Relaxed structures: W2MoS4Se2

Sheets with different numbers of layers were taken from layered W2MoS4Se2, stacked as in the bulk. Each sheet stands free in vacuum, and its atoms and in-plane lattice relaxed.

W2MoS4Se2 (Cm), relaxed in PBE+D3(BJ) (GPAW):
{"group": "Cm", "cell": {"a": 12.433, "b": 3.197, "c": 9.626, "beta": 121.5}, "sites": [["Mo", "2a", 0.3341, 0, 0.6654], ["S", "2a", 0.0003, 0, 0.2521], ["S", "2a", 0.0563, 0.5, 0.864], ["S", "2a", 0.1672, 0.5, 0.5797], ["S", "2a", 0.225, 0, 0.1931], ["Se", "2a", 0.3187, 0, 0.9177], ["Se", "2a", 0.4049, 0.5, 0.5254], ["W", "2a", 0.0005, 0, 0.0023], ["W", "2a", 0.168, 0.5, 0.3316]]}

A sheet of W2MoS4Se2 (Cm), 1 layer, relaxed in PBE+D3(BJ) (GPAW):
9
Lattice="3.198 0 0 -1.599 8.2951 0 0 0 16.4798" pbc="T T F"
Se 1.599 4.573 6.496
S 0 1.79 6.723
S 0 7.365 6.667
Mo 0 3.663 8.234
W 1.599 6.432 8.217
W 1.599 0.872 8.267
S 1.599 4.602 9.762
S 0 7.309 9.8
Se 0 1.825 9.988

A sheet of W2MoS4Se2 (Cm), 2 layers, relaxed in PBE+D3(BJ) (GPAW):
18
Lattice="3.1973 0 0 -1.5986 8.2929 0 0 0 22.6393" pbc="T T F"
Se 1.599 4.578 6.483
S 0 1.792 6.705
S 0 7.363 6.659
Mo 0 3.664 8.217
W 1.599 6.433 8.212
W 1.599 0.877 8.251
S 1.599 4.595 9.745
S 0 7.318 9.789
Se 0 1.83 9.968
Se 0 5.456 12.673
S 1.599 8.246 12.838
S 1.599 2.684 12.9
W 0 1.758 14.436
Mo 1.599 4.551 14.412
W 0 7.317 14.389
S 0 5.49 15.938
S 1.599 8.195 15.97
Se 1.599 2.709 16.159
